Relaxed structures: Ag2Ge2O3

Hydrostatic pressure was applied to Ag2Ge2O3. The atoms and the lattice relaxed at each pressure.

Ag2Ge2O3 (R-3m), unstable to distortion according to a learned potential, relaxed in PBEsol (VASP):
{"group": "R-3m", "cell": {"a": 5.587, "c": 11.031}, "sites": [["Ag", "3a", 0, 0, 0], ["Ag", "3b", 0, 0, 0.5], ["Ge", "6c", 0, 0, 0.2561], ["O", "9d", 0, 0.5, 0.5]]}

Ag2Ge2O3 (R-3m), at 1.5 GPa, relaxed in PBEsol (VASP):
{"group": "R-3m", "cell": {"a": 5.552, "c": 10.987}, "sites": [["Ag", "3a", 0, 0, 0], ["Ag", "3b", 0, 0, 0.5], ["Ge", "6c", 0, 0, 0.257], ["O", "9d", 0, 0.5, 0.5]]}

Ag2Ge2O3 (R-3m), at 3 GPa, relaxed in PBEsol (VASP):
{"group": "R-3m", "cell": {"a": 5.519, "c": 10.948}, "sites": [["Ag", "3a", 0, 0, 0], ["Ag", "3b", 0, 0, 0.5], ["Ge", "6c", 0, 0, 0.2578], ["O", "9d", 0, 0.5, 0.5]]}

Ag2Ge2O3 (R-3m), at 4.5 GPa, relaxed in PBEsol (VASP):
{"group": "R-3m", "cell": {"a": 5.488, "c": 10.914}, "sites": [["Ag", "3a", 0, 0, 0], ["Ag", "3b", 0, 0, 0.5], ["Ge", "6c", 0, 0, 0.2586], ["O", "9d", 0, 0.5, 0.5]]}

Ag2Ge2O3 (R-3m), at 6 GPa, relaxed in PBEsol (VASP):
{"group": "R-3m", "cell": {"a": 5.459, "c": 10.883}, "sites": [["Ag", "3a", 0, 0, 0], ["Ag", "3b", 0, 0, 0.5], ["Ge", "6c", 0, 0, 0.2593], ["O", "9d", 0, 0.5, 0.5]]}
